SrZn2Ag (P4/mmm)

This crystal was modelled from SrMg2Ag (P4/mmm; itself made from MgAg by substitution) by replacing Mg by In, then replacing In by Zn.

Method
PBEsol: plane-wave DFT, gave the structure
PET-OMat-S: machine-learned potential, relaxed for itself

Computing times, on virtual CPUs of a shared Intel Xeon (Granite Rapids) server
Method | k-points | One run
PBEsol | 11×11×5 | 13 s on 1 CPU
PET-OMat-S | n/a | under 1 s on 1 CPU
One run is the wall time to compute the 4-atom cell from scratch, at fixed geometry with those k-points, plus any analysis of its bands, orbitals and charges, which differs between methods.

The density of states is a broadened average over interpolated bands, and can be 20% or more from the value at the Fermi level itself. The Fermi velocity is from interpolated bands, which at times puts it 10 to 20% too low.

Structure
The crystal is tetragonal, P4/mmm (No. 123), with a = 3.436 Å, c = 7.024 Å. Its sites are Zn 2h (1/2, 1/2, 0.188); Sr 1b (0, 0, 1/2); Ag 1a (0, 0, 0).

Properties
Formation energy (eV/atom): PBEsol gives −0.061, PET-OMat-S gives −0.113
Volume per atom (Å³): PBEsol gives 20.73, PET-OMat-S gives 22.56
Bulk modulus (GPa): PBEsol gives 50, PET-OMat-S gives 42
Density of states at E_F (states/eV per atom): PBEsol gives 0.53
Shear modulus (GPa): PBEsol gives 18, PET-OMat-S gives 22
Highest phonon at Γ (cm⁻¹): PBEsol gives 160, PET-OMat-S gives 180
Mean Fermi velocity (10⁵ m/s): PBEsol gives 5.1

It has no band gap in PBEsol.

Stability
At 0 K, PBEsol finds no imaginary vibration at the zone centre.